Relaxed structures: TiVSiGe

Biaxial strain was applied to TiVSiGe in the (010) plane. Positive strain is tensile. Indices refer to the conventional cell of the ordered crystal (Pm). The atoms and the rest of the lattice relaxed, so that the only stress is the imposed one.

TiVSiGe (Pm), -1.6% biaxial strain in the (010) plane, relaxed in PBEsol:
{"group": "Pm", "cell": {"a": 2.755, "b": 3.737, "c": 5.556, "beta": 102.92}, "sites": [["Ge", "1b", 0.0091, 0.5, 0.507], ["Si", "1b", 0.9969, 0.5, 0.9884], ["Ti", "1a", 0.49, 0, 0.2434], ["V", "1a", 0.5041, 0, 0.7612]]}

TiVSiGe (Pm), -0.8% biaxial strain in the (010) plane, relaxed in PBEsol:
{"group": "Pm", "cell": {"a": 2.778, "b": 3.699, "c": 5.601, "beta": 102.92}, "sites": [["Ge", "1b", 0.0061, 0.5, 0.5079], ["Si", "1b", 0.0004, 0.5, 0.9874], ["Ti", "1a", 0.4898, 0, 0.2432], ["V", "1a", 0.5037, 0, 0.7615]]}

TiVSiGe (Pm), +0.8% biaxial strain in the (010) plane, relaxed in PBEsol:
{"group": "Pm", "cell": {"a": 2.823, "b": 3.635, "c": 5.692, "beta": 102.92}, "sites": [["Ge", "1b", 0.0013, 0.5, 0.5099], ["Si", "1b", 0.0069, 0.5, 0.9846], ["Ti", "1a", 0.489, 0, 0.243], ["V", "1a", 0.5028, 0, 0.7624]]}

TiVSiGe (Pm), +1.6% biaxial strain in the (010) plane, relaxed in PBEsol:
{"group": "Pm", "cell": {"a": 2.845, "b": 3.605, "c": 5.737, "beta": 102.92}, "sites": [["Ge", "1b", 0.9987, 0.5, 0.5113], ["Si", "1b", 0.01, 0.5, 0.9831], ["Ti", "1a", 0.4887, 0, 0.2428], ["V", "1a", 0.5025, 0, 0.7629]]}

TiVSiGe (Pm), +1.6% biaxial strain in the (010) plane, other dimensions held, relaxed in PBEsol:
{"group": "Pm", "cell": {"a": 2.845, "b": 3.665, "c": 5.737, "beta": 102.92}, "sites": [["Ge", "1b", 0.0009, 0.5, 0.5104], ["Si", "1b", 0.0082, 0.5, 0.9838], ["Ti", "1a", 0.4882, 0, 0.2426], ["V", "1a", 0.5028, 0, 0.7631]]}
